Relaxed structures: Pd2AuZn

In Pd2AuZn, a fraction x of the Au atoms was replaced by Cu. Every composition used one cell of 12 atoms with 3 of these sites, and the atoms and the lattice relaxed.

Pd2AuZn (Cmmm), relaxed in PBEsol (our DFT code):
{"group": "Cmmm", "cell": {"a": 4.117, "b": 4.13, "c": 6.916}, "sites": [["Au", "2b", 0, 0.5, 0], ["Pd", "4k", 0, 0, 0.2759], ["Zn", "2c", 0, 0.5, 0.5]]}

Pd6CuAu2Zn3 (Cmmm), relaxed in vdW-DF3-opt1 (Quantum ESPRESSO):
{"group": "Cmmm", "cell": {"a": 4.11, "b": 12.376, "c": 6.827}, "sites": [["Au", "4i", 0, 0.1638, 0], ["Cu", "2b", 0, 0.5, 0], ["Pd", "4k", 0, 0, 0.2693], ["Pd", "8n", 0, 0.3355, 0.2709], ["Zn", "2c", 0, 0.5, 0.5], ["Zn", "4j", 0, 0.1673, 0.5]]}

Pd6CuAu2Zn3 (Cmmm), relaxed in r2SCAN (our DFT code):
{"group": "Cmmm", "cell": {"a": 4.132, "b": 12.453, "c": 6.818}, "sites": [["Au", "4i", 0, 0.1633, 0], ["Cu", "2b", 0, 0.5, 0], ["Pd", "4k", 0, 0, 0.2707], ["Pd", "8n", 0, 0.3355, 0.2719], ["Zn", "2c", 0, 0.5, 0.5], ["Zn", "4j", 0, 0.1673, 0.5]]}

Pd6CuAu2Zn3 (Cmmm), relaxed in HSE06 (our DFT code):
{"group": "Cmmm", "cell": {"a": 4.212, "b": 12.686, "c": 6.655}, "sites": [["Au", "4i", 0, 0.165, 0], ["Cu", "2b", 0, 0.5, 0], ["Pd", "4k", 0, 0, 0.2695], ["Pd", "8n", 0, 0.3357, 0.2716], ["Zn", "2c", 0, 0.5, 0.5], ["Zn", "4j", 0, 0.1672, 0.5]]}

Pd6CuAu2Zn3 (Cmmm), relaxed in HSE12+SOC (our DFT code):
{"group": "Cmmm", "cell": {"a": 4.214, "b": 12.687, "c": 6.628}, "sites": [["Au", "4i", 0, 0.1654, 0], ["Cu", "2b", 0, 0.5, 0], ["Pd", "4k", 0, 0, 0.2691], ["Pd", "8n", 0, 0.3357, 0.2714], ["Zn", "2c", 0, 0.5, 0.5], ["Zn", "4j", 0, 0.1672, 0.5]]}

Pd6Cu2AuZn3 (Cmmm), relaxed in r2SCAN (our DFT code):
{"group": "Cmmm", "cell": {"a": 4.18, "b": 12.583, "c": 6.445}, "sites": [["Au", "2a", 0, 0, 0], ["Cu", "4i", 0, 0.3349, 0], ["Pd", "4l", 0, 0.5, 0.2684], ["Pd", "8n", 0, 0.1711, 0.2574], ["Zn", "2d", 0, 0, 0.5], ["Zn", "4j", 0, 0.3333, 0.5]]}

Pd2CuZn (Cmmm), relaxed in PBEsol (our DFT code):
{"group": "Cmmm", "cell": {"a": 4.228, "b": 4.235, "c": 5.933}, "sites": [["Cu", "2b", 0, 0.5, 0], ["Pd", "4k", 0, 0, 0.2495], ["Zn", "2c", 0, 0.5, 0.5]]}

Pd2CuZn (Cmmm), relaxed in vdW-DF3-opt1 (Quantum ESPRESSO):
{"group": "Cmmm", "cell": {"a": 4.243, "b": 4.25, "c": 5.943}, "sites": [["Cu", "2b", 0, 0.5, 0], ["Pd", "4k", 0, 0, 0.2497], ["Zn", "2c", 0, 0.5, 0.5]]}

Pd2CuZn (Cmmm), relaxed in r2SCAN (our DFT code):
{"group": "Cmmm", "cell": {"a": 4.255, "b": 4.261, "c": 5.96}, "sites": [["Cu", "2b", 0, 0.5, 0], ["Pd", "4k", 0, 0, 0.2499], ["Zn", "2c", 0, 0.5, 0.5]]}
